SrMgPO4F (C2/c)

SrMgPO4F was built from CaMgPO4F (C2/c) by replacing Ca by Sr.

How was it computed?
Our DFT code relaxed the cell in r2SCAN, with our DFT code's soft PAW datasets, plane waves to 500 eV, Gaussian smearing of 0.02 eV. A copy was also relaxed with the hybrid HSE06 (our DFT code) and PBEsol (our DFT code).

Computing times, on virtual CPUs of a shared AMD EPYC server
Method | k-points | One run
r2SCAN (our DFT code) | 6×6×4 | 86 s on 1 CPU
PBEsol (our DFT code) | 6×6×4 | 61 s on 1 CPU
r2SCAN+D3(BJ) (VASP) | 6×6×4 | not given
PBEsol0 (our DFT code) | 4×4×3 | 56 s on 2 CPUs
HSE06 (our DFT code) | 4×4×3 | 50 s on 2 CPUs
One run is the wall time to compute the 16-atom cell from scratch, at fixed geometry with those k-points, plus any analysis of its bands, orbitals and charges, which differs between methods. Semilocal runs correct the energies, forces and stresses of PBEsol0 (our DFT code) and HSE06 (our DFT code) for a coarse k-mesh, and a single run's time leaves them out.

The formation energy's elemental references include orthorhombic P. The HSE06 k-mesh is coarse, which can put its gap about 0.05 eV off.

What does the calculation predict?
Property | r2SCAN | HSE06 | PBEsol
Band gap (eV) | 6.28 | 7.33 | 5.43
Formation energy (eV/atom) | −3.224 | −3.089 | −3.030
Volume per atom (Å³) | 12.19 | 12.29 | 12.16
Mean static permittivity | 10.3 | n/a | 11.6
Bulk modulus (GPa) | n/a | 95 | 94
Harmonic-mean electron mass (m_e) | 0.464 | 0.459 | 0.455

In r2SCAN the gap is indirect; the valence edge is mainly O p.

What is known of its stability?
At 0 K, r2SCAN finds no imaginary vibration at the zone centre.

Where are the atoms?
The crystal is monoclinic (C2/c). Its primitive cell in fractional coordinates:
a, b, c = 5.599, 5.599, 7.005 Å; α, β, γ = 102.79°, 102.79°, 106.86°
O 0.8846 0.3153 0.1271
O 0.1154 0.6847 0.8729
O 0.6847 0.1154 0.3729
O 0.3153 0.8846 0.6271
O 0.7546 0.588 0.4039
O 0.2454 0.412 0.5961
O 0.412 0.2454 0.0961
O 0.588 0.7546 0.9039
F 0.9261 0.0739 0.75
F 0.0739 0.9261 0.25
Mg 0 0 0.5
Mg 0 0 0
P 0.3144 0.6856 0.75
P 0.6856 0.3144 0.25
Sr 0.6618 0.3382 0.75
Sr 0.3382 0.6618 0.25